Zn2HgS2Te (I-4m2)

This crystal was modelled from Cd2HgS2Te (I-4m2; itself made from CdS by substitution) by replacing Cd by Zn.

Method
The geometry is from PBEsol (VASP, 500 eV cutoff) under symmetry constraints. Single-point runs followed with the hybrid HSE06 (VASP) and PBEsol+SOC (VASP). Values from the machine-learned potential PET-OMat-S follow a separate relaxation.

Computing times, on virtual CPUs of a shared Intel Xeon server
Method | k-points | One run
PBEsol (VASP) | 8×8×8 | not given
PBEsol+SOC (VASP) | 8×8×8 | not given
r2SCAN (GPAW) | 8×8×8 | 16 min on 8 CPUs
HSE06 (VASP) | 8×8×8 | not given
PET-OMat-S | n/a | under 1 s on 1 CPU
One run is the wall time to compute the 6-atom cell from scratch, at fixed geometry with those k-points, plus any analysis of its bands, orbitals and charges, which differs between methods. HSE06 (VASP) takes its exact exchange from every second k-point along each axis.

The formation energy's elemental references include the S8 molecule.

Structure
The crystal is tetragonal (I-4m2). Its primitive cell in POSCAR format:
Zn2HgS2Te
1.0
0 -4.0797 0
-4.0797 0 0
2.0398 -2.0398 -8.6681
S Zn Te Hg
2 2 1 1
Direct
0.5884 0.9116 0.8232
0.9116 0.5884 0.1768
0.342 0.658 0.316
0.658 0.342 0.684
0.25 0.25 0.5
0 0 0

Zn has 2 S at 2.37 and 2 Te at 2.59 Å; Hg has 4 S at 2.55 Å.

Stability
At 0 K, PET-OMat-S finds no imaginary vibration in a supercell of 24 atoms.

Properties
Property | Method and value
Band gap (eV) | PBEsol gives 0.38, HSE06 gives 1.41, PBEsol+SOC gives 0.21
Formation energy (eV/atom) | PBEsol gives −0.424, PET-OMat-S gives −0.436
Volume per atom (Å³) | PBEsol gives 24.05, PET-OMat-S gives 25.40
Bulk modulus (GPa) | PET-OMat-S gives 52
Harmonic-mean electron mass (m_e) | PBEsol gives 0.059
Harmonic-mean hole mass (m_e) | PBEsol gives 0.13

In PBEsol the gap is direct; the valence edge is mainly Te p and S p; the conduction edge is mainly Zn s, S s and Hg s. The force field Stillinger-Weber disagrees on the bulk modulus, giving 81 GPa. r2SCAN in the program GPAW disagrees on the formation energy, giving −0.571 eV/atom.